Relaxed structures: SrHfO3

In SrHfO3, every Hf atom was replaced by Zr or Sn. Each began in the structure of SrHfO3, and the atoms and the lattice relaxed within its symmetry.

SrHfO3 (R-3c), relaxed in HSE06 (our DFT code):
{"group": "R-3c", "cell": {"a": 5.797, "c": 14.12}, "sites": [["Hf", "6b", 0, 0, 0], ["O", "18e", 0, 0.4362, 0.25], ["Sr", "6a", 0, 0, 0.25]]}

SrHfO3 (R-3c), relaxed in LDA (VASP):
{"group": "R-3c", "cell": {"a": 5.727, "c": 13.876}, "sites": [["Hf", "6b", 0, 0, 0], ["O", "18e", 0, 0.4345, 0.25], ["Sr", "6a", 0, 0, 0.25]]}

SrHfO3 (R-3c), relaxed in LAK (VASP):
{"group": "R-3c", "cell": {"a": 5.822, "c": 14.165}, "sites": [["Hf", "6b", 0, 0, 0], ["O", "18e", 0, 0.4409, 0.25], ["Sr", "6a", 0, 0, 0.25]]}

SrHfO3 (R-3c), relaxed in r2SCAN-L (VASP):
{"group": "R-3c", "cell": {"a": 5.794, "c": 14.091}, "sites": [["Hf", "6b", 0, 0, 0], ["O", "18e", 0, 0.4393, 0.25], ["Sr", "6a", 0, 0, 0.25]]}

SrZrO3 (R-3c), relaxed in LDA (VASP):
{"group": "R-3c", "cell": {"a": 5.776, "c": 13.967}, "sites": [["O", "18e", 0, 0.4283, 0.25], ["Sr", "6a", 0, 0, 0.25], ["Zr", "6b", 0, 0, 0]]}

SrZrO3 (R-3c), relaxed in r2SCAN-L (VASP):
{"group": "R-3c", "cell": {"a": 5.845, "c": 14.195}, "sites": [["O", "18e", 0, 0.4324, 0.25], ["Sr", "6a", 0, 0, 0.25], ["Zr", "6b", 0, 0, 0]]}

SrSnO3 (R-3c), relaxed in HSE06 (our DFT code):
{"group": "R-3c", "cell": {"a": 5.738, "c": 13.891}, "sites": [["O", "18e", 0, 0.4384, 0.25], ["Sn", "6b", 0, 0, 0], ["Sr", "6a", 0, 0, 0.25]]}

SrSnO3 (R-3c), relaxed in LDA (VASP):
{"group": "R-3c", "cell": {"a": 5.724, "c": 13.745}, "sites": [["O", "18e", 0, 0.4316, 0.25], ["Sn", "6b", 0, 0, 0], ["Sr", "6a", 0, 0, 0.25]]}

SrSnO3 (R-3c), relaxed in LAK (VASP):
{"group": "R-3c", "cell": {"a": 5.782, "c": 13.986}, "sites": [["O", "18e", 0, 0.4408, 0.25], ["Sn", "6b", 0, 0, 0], ["Sr", "6a", 0, 0, 0.25]]}

SrSnO3 (R-3c), relaxed in r2SCAN-L (VASP):
{"group": "R-3c", "cell": {"a": 5.776, "c": 13.934}, "sites": [["O", "18e", 0, 0.4366, 0.25], ["Sn", "6b", 0, 0, 0], ["Sr", "6a", 0, 0, 0.25]]}
